Relaxed structures: HfZrMoN3

One point defect at a time was put into HfZrMoN3: N vacancy (next to 3 Hf and 3 Zr); Mo vacancy. The perfect cell has 48 atoms. Its lattice was held, and the atoms relaxed.

HfZrMoN3 (P-6m2), relaxed in PBEsol:
{"group": "P-6m2", "cell": {"a": 3.036, "c": 16.462}, "sites": [["Hf", "2g", 0, 0, 0.1669], ["Mo", "2h", "1/3", "2/3", 0.3347], ["N", "2i", "2/3", "1/3", 0.0855], ["N", "2i", "2/3", "1/3", 0.255], ["N", "2i", "2/3", "1/3", 0.4103], ["Zr", "1b", 0, 0, 0.5], ["Zr", "1c", "1/3", "2/3", 0]]}

A neutral N vacancy (next to 3 Hf and 3 Zr) in HfZrMoN3 (P-6m2), 48-atom cell, relaxed in r2SCAN:
{"group": "P3m1", "cell": {"a": 6.1, "c": 16.652}, "sites": [["Hf", "1c", "2/3", "1/3", 0.1663], ["Hf", "1c", "2/3", "1/3", 0.8355], ["Hf", "3d", 0.1667, 0.3334, 0.1654], ["Hf", "3d", 0.1688, 0.3376, 0.8337], ["Mo", "1b", "1/3", "2/3", 0.3332], ["Mo", "1b", "1/3", "2/3", 0.6657], ["Mo", "3d", 0.3328, 0.1664, 0.6674], ["Mo", "3d", 0.3338, 0.1669, 0.3335], ["N", "1a", 0, 0, 0.0832], ["N", "1a", 0, 0, 0.2545], ["N", "1a", 0, 0, 0.409], ["N", "1a", 0, 0, 0.5913], ["N", "1a", 0, 0, 0.7458], ["N", "3d", 0.0003, 0.5001, 0.9152], ["N", "3d", 0.0005, 0.5003, 0.085], ["N", "3d", 0.5, 0.0001, 0.2544], ["N", "3d", 0.5001, 0.0002, 0.4089], ["N", "3d", 0.5005, 0.001, 0.7454], ["N", "3d", 0.5006, 0.0012, 0.5909], ["Zr", "1b", "1/3", "2/3", 0.9978], ["Zr", "1c", "2/3", "1/3", 0.5001], ["Zr", "3d", 0.1666, 0.3333, 0.5001], ["Zr", "3d", 0.3373, 0.1686, 0.001]]}

A neutral N vacancy (next to 3 Hf and 3 Zr) in HfZrMoN3 (P-6m2), 48-atom cell, relaxed in PBEsol:
{"group": "P3m1", "cell": {"a": 6.072, "c": 16.462}, "sites": [["Hf", "1a", 0, 0, 0.1673], ["Hf", "1a", 0, 0, 0.8341], ["Hf", "3d", 0.0001, 0.5001, 0.1662], ["Hf", "3d", 0.5021, 0.0042, 0.8323], ["Mo", "1c", "2/3", "1/3", 0.3341], ["Mo", "1c", "2/3", "1/3", 0.6639], ["Mo", "3d", 0.1664, 0.3328, 0.3345], ["Mo", "3d", 0.1673, 0.3345, 0.6666], ["N", "1b", "1/3", "2/3", 0.0833], ["N", "1b", "1/3", "2/3", 0.255], ["N", "1b", "1/3", "2/3", 0.4102], ["N", "1b", "1/3", "2/3", 0.5903], ["N", "1b", "1/3", "2/3", 0.7464], ["N", "3d", 0.3315, 0.1658, 0.5897], ["N", "3d", 0.3331, 0.1665, 0.4101], ["N", "3d", 0.3332, 0.1666, 0.9148], ["N", "3d", 0.3333, 0.1667, 0.2548], ["N", "3d", 0.3333, 0.1667, 0.745], ["N", "3d", 0.3342, 0.1671, 0.0855], ["Zr", "1a", 0, 0, 0.5001], ["Zr", "1c", "2/3", "1/3", 0.9978], ["Zr", "3d", 0.0002, 0.5001, 0.5002], ["Zr", "3d", 0.1646, 0.3292, 0.0013]]}

A neutral Mo vacancy in HfZrMoN3 (P-6m2), 48-atom cell, relaxed in r2SCAN:
{"group": "P3m1", "cell": {"a": 6.1, "c": 16.652}, "sites": [["Hf", "1b", "1/3", "2/3", 0.1676], ["Hf", "1b", "1/3", "2/3", 0.8342], ["Hf", "3d", 0.3274, 0.1637, 0.1726], ["Hf", "3d", 0.333, 0.1665, 0.8344], ["Mo", "1a", 0, 0, 0.6648], ["Mo", "3d", 0.009, 0.5045, 0.3337], ["Mo", "3d", 0.5004, 0.0008, 0.6639], ["N", "1c", "2/3", "1/3", 0.0894], ["N", "1c", "2/3", "1/3", 0.2563], ["N", "1c", "2/3", "1/3", 0.4096], ["N", "1c", "2/3", "1/3", 0.5869], ["N", "1c", "2/3", "1/3", 0.7439], ["N", "1c", "2/3", "1/3", 0.9158], ["N", "3d", 0.1648, 0.3295, 0.0877], ["N", "3d", 0.1649, 0.3299, 0.5877], ["N", "3d", 0.1668, 0.3335, 0.744], ["N", "3d", 0.1674, 0.3348, 0.9162], ["N", "3d", 0.1754, 0.3508, 0.411], ["N", "3d", 0.1759, 0.3518, 0.2527], ["Zr", "1a", 0, 0, 0.0012], ["Zr", "1b", "1/3", "2/3", 0.4979], ["Zr", "3d", 0.3287, 0.1644, 0.4926], ["Zr", "3d", 0.5003, 0.0006, 0.0027]]}

A neutral Mo vacancy in HfZrMoN3 (P-6m2), 48-atom cell, relaxed in PBEsol:
{"group": "P3m1", "cell": {"a": 6.072, "c": 16.462}, "sites": [["Hf", "1b", "1/3", "2/3", 0.1678], ["Hf", "1b", "1/3", "2/3", 0.8335], ["Hf", "3d", 0.3287, 0.1643, 0.1728], ["Hf", "3d", 0.3331, 0.1666, 0.8338], ["Mo", "1a", 0, 0, 0.6645], ["Mo", "3d", 0.0092, 0.5046, 0.3341], ["Mo", "3d", 0.5002, 0.0004, 0.6635], ["N", "1c", "2/3", "1/3", 0.0892], ["N", "1c", "2/3", "1/3", 0.2571], ["N", "1c", "2/3", "1/3", 0.41], ["N", "1c", "2/3", "1/3", 0.5863], ["N", "1c", "2/3", "1/3", 0.7436], ["N", "1c", "2/3", "1/3", 0.9156], ["N", "3d", 0.1646, 0.3293, 0.5872], ["N", "3d", 0.1647, 0.3294, 0.0876], ["N", "3d", 0.1668, 0.3335, 0.7437], ["N", "3d", 0.1672, 0.3344, 0.9158], ["N", "3d", 0.1747, 0.3493, 0.4114], ["N", "3d", 0.1753, 0.3507, 0.2539], ["Zr", "1a", 0, 0, 0.0012], ["Zr", "1b", "1/3", "2/3", 0.4986], ["Zr", "3d", 0.3295, 0.1648, 0.493], ["Zr", "3d", 0.5003, 0.0006, 0.0024]]}
